Relaxed structures: Ge3N4

In Ge3N4, one Ge atom in 12 (6-fold site) was replaced by Mo or Ru. All runs used one cell of 28 atoms, in which the atoms and the lattice relaxed.

Ge3N4 (I41/amd), relaxed in r2SCAN+rVV10:
{"group": "I4_1/amd", "origin": 2, "cell": {"a": 5.799, "c": 8.198}, "sites": [["Ge", "4a", 0, 0.25, 0.875], ["Ge", "8d", 0, 0, 0.5], ["N", "16h", 0, 0.0161, 0.258]]}

Mo substituting for Ge (6-fold site) in Ge3N4 (I41/amd), 1 in 12, spin-polarized, relaxed in r2SCAN:
{"group": "P2/m", "cell": {"a": 5.836, "b": 5.854, "c": 8.283, "beta": 90.06}, "sites": [["Ge", "1b", 0, 0.5, 0], ["Ge", "1c", 0, 0, 0.5], ["Ge", "1e", 0.5, 0.5, 0], ["Ge", "2m", 0.2496, 0, 0.8784], ["Ge", "2n", 0.245, 0.5, 0.6269], ["Ge", "4o", 0.2491, 0.2511, 0.2477], ["Mo", "1g", 0.5, 0, 0.5], ["N", "2m", 0.0171, 0, 0.2587], ["N", "2m", 0.4831, 0, 0.2479], ["N", "2n", 0.0166, 0.5, 0.2384], ["N", "2n", 0.4844, 0.5, 0.2412], ["N", "4o", 0.2436, 0.2426, 0.491], ["N", "4o", 0.2484, 0.2676, 0.0079]]}

Mo substituting for Ge (6-fold site) in Ge3N4 (I41/amd), 1 in 12, spin-polarized, relaxed in PBEsol:
{"group": "P2/m", "cell": {"a": 5.841, "b": 5.865, "c": 8.292, "beta": 90.17}, "sites": [["Ge", "1b", 0, 0.5, 0], ["Ge", "1c", 0, 0, 0.5], ["Ge", "1e", 0.5, 0.5, 0], ["Ge", "2m", 0.2489, 0, 0.8783], ["Ge", "2n", 0.2452, 0.5, 0.6269], ["Ge", "4o", 0.2497, 0.251, 0.2482], ["Mo", "1g", 0.5, 0, 0.5], ["N", "2m", 0.0184, 0, 0.2586], ["N", "2m", 0.4853, 0, 0.2502], ["N", "2n", 0.0169, 0.5, 0.2387], ["N", "2n", 0.4841, 0.5, 0.2412], ["N", "4o", 0.2455, 0.2411, 0.4917], ["N", "4o", 0.2486, 0.2674, 0.008]]}

Mo substituting for Ge (6-fold site) in Ge3N4 (I41/amd), 1 in 12, spin-polarized, relaxed in r2SCAN+rVV10:
{"group": "P2/m", "cell": {"a": 5.825, "b": 5.843, "c": 8.268, "beta": 90.07}, "sites": [["Ge", "1b", 0, 0.5, 0], ["Ge", "1c", 0, 0, 0.5], ["Ge", "1e", 0.5, 0.5, 0], ["Ge", "2m", 0.2496, 0, 0.8784], ["Ge", "2n", 0.245, 0.5, 0.627], ["Ge", "4o", 0.2491, 0.2511, 0.2477], ["Mo", "1g", 0.5, 0, 0.5], ["N", "2m", 0.0169, 0, 0.2586], ["N", "2m", 0.4831, 0, 0.2478], ["N", "2n", 0.0165, 0.5, 0.2385], ["N", "2n", 0.4845, 0.5, 0.2413], ["N", "4o", 0.2434, 0.2427, 0.491], ["N", "4o", 0.2484, 0.2675, 0.0079]]}

Ru substituting for Ge (6-fold site) in Ge3N4 (I41/amd), 1 in 12, spin-polarized, relaxed in r2SCAN:
{"group": "P2/m", "cell": {"a": 5.827, "b": 5.839, "c": 8.244, "beta": 90.14}, "sites": [["Ge", "1b", 0, 0.5, 0], ["Ge", "1c", 0, 0, 0.5], ["Ge", "1e", 0.5, 0.5, 0], ["Ge", "2m", 0.249, 0, 0.8769], ["Ge", "2n", 0.2478, 0.5, 0.6264], ["Ge", "4o", 0.2495, 0.2506, 0.2494], ["N", "2m", 0.0178, 0, 0.2584], ["N", "2m", 0.4838, 0, 0.2524], ["N", "2n", 0.0163, 0.5, 0.24], ["N", "2n", 0.4837, 0.5, 0.2415], ["N", "4o", 0.245, 0.2386, 0.4918], ["N", "4o", 0.2492, 0.2669, 0.0081], ["Ru", "1g", 0.5, 0, 0.5]]}

Ru substituting for Ge (6-fold site) in Ge3N4 (I41/amd), 1 in 12, spin-polarized, relaxed in PBEsol:
{"group": "P2/m", "cell": {"a": 5.833, "b": 5.845, "c": 8.257, "beta": 90.11}, "sites": [["Ge", "1b", 0, 0.5, 0], ["Ge", "1c", 0, 0, 0.5], ["Ge", "1e", 0.5, 0.5, 0], ["Ge", "2m", 0.2494, 0, 0.8766], ["Ge", "2n", 0.2482, 0.5, 0.6261], ["Ge", "4o", 0.2496, 0.2505, 0.2495], ["N", "2m", 0.0177, 0, 0.2582], ["N", "2m", 0.4841, 0, 0.2542], ["N", "2n", 0.0163, 0.5, 0.2402], ["N", "2n", 0.4838, 0.5, 0.2415], ["N", "4o", 0.2469, 0.2373, 0.492], ["N", "4o", 0.2493, 0.2668, 0.0081], ["Ru", "1g", 0.5, 0, 0.5]]}

Ru substituting for Ge (6-fold site) in Ge3N4 (I41/amd), 1 in 12, spin-polarized, relaxed in r2SCAN+rVV10:
{"group": "P2/m", "cell": {"a": 5.816, "b": 5.828, "c": 8.228, "beta": 90.14}, "sites": [["Ge", "1b", 0, 0.5, 0], ["Ge", "1c", 0, 0, 0.5], ["Ge", "1e", 0.5, 0.5, 0], ["Ge", "2m", 0.2489, 0, 0.877], ["Ge", "2n", 0.2478, 0.5, 0.6265], ["Ge", "4o", 0.2495, 0.2506, 0.2494], ["N", "2m", 0.0177, 0, 0.2583], ["N", "2m", 0.4839, 0, 0.2523], ["N", "2n", 0.0162, 0.5, 0.24], ["N", "2n", 0.4838, 0.5, 0.2416], ["N", "4o", 0.2449, 0.2388, 0.4918], ["N", "4o", 0.2492, 0.2668, 0.008], ["Ru", "1g", 0.5, 0, 0.5]]}
